Monoclinic MnVInB2 from first principles

This crystal was derived from Mn2InB2 (Cmmm; itself made from Mn2AlB2 by substitution) by replacing 50% of the Mn by V in an ordered pattern.

Method
Structure relaxed by PBEsol in the program GPAW. Also run on that structure: revTPSS (VASP). Relaxed separately: the machine-learned potential SevenNet-0.

Computing times, on virtual CPUs of a shared server
Method | k-points | One run
PBEsol (GPAW) | 7×7×5 | 3 min on 8 CPUs
revTPSS (VASP) | 7×7×5 | not given
SevenNet-0 | n/a | under 1 s on 1 CPU
One run is the wall time to compute the 10-atom cell from scratch, at fixed geometry with those k-points, plus any analysis of its bands, orbitals and charges, which differs between methods.

The formation energy's elemental references include antiferromagnetic fcc Mn. The spins were started parallel, and another order may lie lower.

Structure
The crystal is monoclinic (C2/m). Its primitive cell in extended XYZ format, in Å:
10
Lattice="2.9796 -2.9481 -0.0023 2.9796 2.9481 0.0023 0 1.4792 6.0955" pbc="T T T"
B 3.004 1.48 3.508
B 2.955 -1.468 3.506
B 3.004 -0.001 2.587
B 2.955 2.947 2.589
V 1.49 0.014 4.166
V 1.49 1.465 1.929
Mn 4.469 0.014 4.146
Mn 4.469 1.465 1.949
In 0 0 0
In 2.979 0 0

Properties
Formation energy (eV/atom): PBEsol gives −0.306, SevenNet-0 gives −0.398
Spin moment per atom (μB): PBEsol gives 0.07, revTPSS gives 0.16
Volume per atom (Å³): PBEsol gives 10.71, SevenNet-0 gives 11.09
Bulk modulus (GPa): SevenNet-0 gives 125

It has no band gap in PBEsol, and the states at the Fermi level are mainly V d and Mn d. All-electron PBEsol in the program FLEUR has no result, as it didn't converge within the allowed steps.

Stability
At 0 K, SevenNet-0 finds no imaginary vibration in a supercell of 80 atoms. Its PBEsol energy of mixing from Mn2InB2 and V2InB2 in the Cmmm structure is +14 meV/atom.